Computed properties of TiHf2Si6 (C222)

This crystal was modelled from TiTa2Si6 (C222; itself made from TaSi2 by substitution) by replacing Ta by Hf.

Method
The geometry is from PBEsol (Quantum ESPRESSO, 80 Ry cutoff) under symmetry constraints. Values from the machine-learned potential PET-OMat-S follow a separate relaxation.

Computing times, on virtual CPUs of a shared server
Method | k-points | One run
PBEsol (Quantum ESPRESSO) | 8×8×5 | 2.6 min on 8 CPUs
r2SCAN (GPAW) | 8×8×5 | not given
PET-OMat-S | n/a | under 1 s on 1 CPU
One run is the wall time to compute the 9-atom cell from scratch, at fixed geometry with those k-points, plus any analysis of its bands, orbitals and charges, which differs between methods.

The density of states is a broadened average over interpolated bands, and can be 20% or more from the value at the Fermi level itself.

Structure
data_TiHf2Si6
_symmetry_space_group_name_H-M 'C222'
_symmetry_Int_Tables_number 21
_cell_length_a 4.823
_cell_length_b 8.433
_cell_length_c 6.724
_cell_angle_alpha 90
_cell_angle_beta 90
_cell_angle_gamma 90
loop_
_atom_site_label
_atom_site_fract_x
_atom_site_fract_y
_atom_site_fract_z
Si1 0.243 0.0782 0.3268
Si2 0 0.1602 0
Ti1 0 0.5 0
Hf1 0.25 0.25 0.6649

Properties
Property | PBEsol | PET-OMat-S
Formation energy (eV/atom) | −0.597 | −0.449
Volume per atom (Å³) | 15.19 | 15.62
Bulk modulus (GPa) | n/a | 132
Density of states at E_F (states/eV per atom) | 0.38 | n/a

It has no band gap in PBEsol, and the states at the Fermi level are mainly Hf d, Si p and Ti d.

Stability
At 0 K, PET-OMat-S finds no imaginary vibration in a supercell of 72 atoms.